Relaxed structures: Nb3Au2

In Nb3Au2, one Nb atom in 15 (next to 5 Au and 9 Nb) was replaced by Cr or Bi. All runs used one cell of 25 atoms, in which the atoms and the lattice relaxed.

Nb3Au2 (I4/mmm), relaxed in PBEsol:
{"group": "I4/mmm", "cell": {"a": 3.372, "c": 15.176}, "sites": [["Au", "4e", 0, 0, 0.1996], ["Nb", "2a", 0, 0, 0], ["Nb", "4e", 0, 0, 0.3999]]}

Cr substituting for Nb (next to 5 Au and 9 Nb) in Nb3Au2 (I4/mmm), 1 in 15, spin-polarized, relaxed in PBEsol:
{"group": "I4", "cell": {"a": 7.508, "c": 15.146}, "sites": [["Au", "2a", 0, 0, 0.398], ["Au", "2a", 0, 0, 0.9996], ["Au", "8c", 0.0975, 0.3027, 0.9], ["Au", "8c", 0.0991, 0.2913, 0.5021], ["Cr", "2a", 0, 0, 0.6062], ["Nb", "2a", 0, 0, 0.1992], ["Nb", "2a", 0, 0, 0.7993], ["Nb", "8c", 0.0989, 0.3019, 0.0989], ["Nb", "8c", 0.0994, 0.2988, 0.6989], ["Nb", "8c", 0.1033, 0.2991, 0.2996]]}

Cr substituting for Nb (next to 5 Au and 9 Nb) in Nb3Au2 (I4/mmm), 1 in 15, spin-polarized, relaxed in r2SCAN (doubtful):
{"group": "I4", "cell": {"a": 7.588, "c": 15.279}, "sites": [["Au", "2a", 0, 0, 0.6001], ["Au", "2a", 0, 0, 0.9982], ["Au", "8c", 0.0992, 0.3023, 0.4997], ["Au", "8c", 0.0997, 0.2961, 0.102], ["Cr", "2a", 0, 0, 0.2008], ["Nb", "2a", 0, 0, 0.4006], ["Nb", "2a", 0, 0, 0.7997], ["Nb", "8c", 0.1005, 0.3018, 0.699], ["Nb", "8c", 0.1008, 0.3025, 0.2998], ["Nb", "8c", 0.1044, 0.2996, 0.8997]]}

Cr substituting for Nb (next to 5 Au and 9 Nb) in Nb3Au2 (I4/mmm), 1 in 15, spin-polarized, relaxed in HSE06 (doubtful):
{"group": "I4", "cell": {"a": 7.564, "c": 15.294}, "sites": [["Au", "2a", 0, 0, 0.5998], ["Au", "2a", 0, 0, 0.9978], ["Au", "8c", 0.1001, 0.3026, 0.4998], ["Au", "8c", 0.1005, 0.299, 0.1019], ["Cr", "2a", 0, 0, 0.1994], ["Nb", "2a", 0, 0, 0.4014], ["Nb", "2a", 0, 0, 0.7994], ["Nb", "8c", 0.1011, 0.3018, 0.6997], ["Nb", "8c", 0.1019, 0.3042, 0.3004], ["Nb", "8c", 0.1053, 0.3003, 0.8987]]}

Bi substituting for Nb (next to 5 Au and 9 Nb) in Nb3Au2 (I4/mmm), 1 in 15, relaxed in PBEsol:
{"group": "I4", "cell": {"a": 7.595, "c": 15.259}, "sites": [["Au", "2a", 0, 0, 0.5982], ["Au", "2a", 0, 0, 0.9939], ["Au", "8c", 0.1027, 0.3096, 0.0991], ["Au", "8c", 0.1046, 0.3022, 0.4996], ["Bi", "2a", 0, 0, 0.2016], ["Nb", "2a", 0, 0, 0.4053], ["Nb", "2a", 0, 0, 0.7997], ["Nb", "8c", 0.101, 0.2973, 0.6996], ["Nb", "8c", 0.1036, 0.3091, 0.3014], ["Nb", "8c", 0.1057, 0.3019, 0.9006]]}

Bi substituting for Nb (next to 5 Au and 9 Nb) in Nb3Au2 (I4/mmm), 1 in 15, relaxed in r2SCAN:
{"group": "I4", "cell": {"a": 7.654, "c": 15.416}, "sites": [["Au", "2a", 0, 0, 0.5986], ["Au", "2a", 0, 0, 0.9931], ["Au", "8c", 0.1033, 0.3109, 0.0994], ["Au", "8c", 0.1051, 0.3023, 0.4993], ["Bi", "2a", 0, 0, 0.2022], ["Nb", "2a", 0, 0, 0.4057], ["Nb", "2a", 0, 0, 0.7994], ["Nb", "8c", 0.1018, 0.2975, 0.6995], ["Nb", "8c", 0.1036, 0.3091, 0.3015], ["Nb", "8c", 0.1059, 0.3022, 0.9006]]}

Bi substituting for Nb (next to 5 Au and 9 Nb) in Nb3Au2 (I4/mmm), 1 in 15, relaxed in HSE06:
{"group": "I4", "cell": {"a": 7.608, "c": 15.449}, "sites": [["Au", "2a", 0, 0, 0.5987], ["Au", "2a", 0, 0, 0.9932], ["Au", "8c", 0.1029, 0.3092, 0.0994], ["Au", "8c", 0.1041, 0.3025, 0.4993], ["Bi", "2a", 0, 0, 0.2028], ["Nb", "2a", 0, 0, 0.4058], ["Nb", "2a", 0, 0, 0.7992], ["Nb", "8c", 0.1025, 0.2982, 0.6998], ["Nb", "8c", 0.1039, 0.3093, 0.3015], ["Nb", "8c", 0.1065, 0.3021, 0.9]]}
